Zr2NO (R-3m)

The starting structure is that of TiN (Fm-3m), with half of the N replaced by O and Ti replaced by Zr in one ordered arrangement.

How was it computed?
We optimised the atoms and lattice with plane-wave PBEsol in VASP, keeping the symmetry. For comparison we relaxed it with the machine-learned potential SevenNet-0.

Computing times, on virtual CPUs of a shared server
Method | k-points | One run
PBEsol (VASP) | 13×13×13 | 1.9 min on 1 CPU
r2SCAN (VASP) | 13×13×13 | 8 min on 1 CPU
SevenNet-0 | n/a | under 1 s on 1 CPU
One run is the wall time to compute the 4-atom cell from scratch, at fixed geometry with those k-points, plus any analysis of its bands, orbitals and charges, which differs between methods.

A machine-learned potential finds that this structure, once disturbed, distorts and gains at least 15 meV per atom. The Fermi velocity is from interpolated bands, which at times puts it 10 to 20% too low. The density of states is a broadened average over interpolated bands, and can be 20% or more from the value at the Fermi level itself.

Where are the atoms?
The crystal is trigonal (R-3m). Its primitive cell in POSCAR format:
Zr2NO
1.0
-3.2229 0 0
1.6114 -2.7911 0
1.6114 0.9304 5.2635
N O Zr
1 1 2
Direct
0 0 0
0 0.5 0.5
0.512 0.256 0.768
0.488 0.744 0.232

What is known of its stability?
At 0 K, SevenNet-0 finds it unstable, with imaginary vibration in a supercell of 16 atoms (down to 281i cm⁻¹).

What does the calculation predict?
Property | PBEsol | SevenNet-0
Formation energy (eV/atom) | −2.296 | −1.977
Volume per atom (Å³) | 11.84 | 12.27
Bulk modulus (GPa) | n/a | 202
Density of states at E_F (states/eV per atom) | 0.39 | n/a
Mean Fermi velocity (10⁵ m/s) | 7.2 | n/a

It has no band gap in PBEsol, and the states at the Fermi level are mainly Zr d.